Computed properties of Cs3RbAg2Bi2F12 (P-4m2)

This crystal was modelled from Cs2CuBiF6 (Fm-3m) by replacing Cu by Ag, then replacing 25% of the Cs by Rb in an ordered pattern.

r2SCAN: meta-GGA DFT (VASP), gave the structure
HSE06@PBE: hybrid DFT (GPAW), at the r2SCAN geometry
PBEsol: plane-wave DFT (GPAW), relaxed for itself
PET-MAD-S 1.6: machine-learned potential, relaxed for itself

Computing times, on virtual CPUs of a shared Intel Xeon server
Method | k-points | One run
r2SCAN (VASP) | 3×3×2 | not given
PBEsol (GPAW) | 3×3×2 | 4.9 min on 2 CPUs
HSE06@PBE (GPAW) | 2×2×1 | 1.9 min on 4 CPUs
PET-MAD-S 1.6 | n/a | under 1 s on 1 CPU
One run is the wall time to compute the 20-atom cell from scratch, at fixed geometry with those k-points, plus any analysis of its bands, orbitals and charges, which differs between methods.

Spin-orbit coupling is left out of the properties listed below, though the crystal holds Bi.

data_Cs3RbAg2Bi2F12
_symmetry_space_group_name_H-M 'P-4m2'
_symmetry_Int_Tables_number 115
_cell_length_a 6.596
_cell_length_b 6.596
_cell_length_c 9.326
_cell_angle_alpha 90
_cell_angle_beta 90
_cell_angle_gamma 90
loop_
_atom_site_label
_atom_site_fract_x
_atom_site_fract_y
_atom_site_fract_z
F1 0 0.5 0.0075
F2 0 0.5 0.4918
F3 0.2447 0.2609 0.2573
Ag1 0.5 0 0.2501
Rb1 0.5 0.5 0.5
Cs1 0 0 0
Cs2 0.5 0.5 0
Cs3 0 0 0.5
Bi1 0 0.5 0.2527

Ag has 6 F at 2.40 to 2.41 Å; Bi has 6 F at 2.23 to 2.29 Å.

Property | r2SCAN | HSE06@PBE | PBEsol | PET-MAD-S 1.6
Band gap (eV) | 3.05 | 4.25 | 2.46 | n/a
Formation energy (eV/atom) | −2.487 | n/a | −2.253 | −2.493
Volume per atom (Å³) | 20.29 | n/a | 20.06 | 20.31
Harmonic-mean electron mass (m_e) | 0.737 | n/a | 0.694 | n/a

In r2SCAN the gap is indirect; the valence edge is mainly Ag d and F p; the conduction edge is mainly Bi p and Ag s.

At 0 K, PET-MAD-S 1.6 finds it unstable, with imaginary vibration at the zone centre (down to 58i cm⁻¹).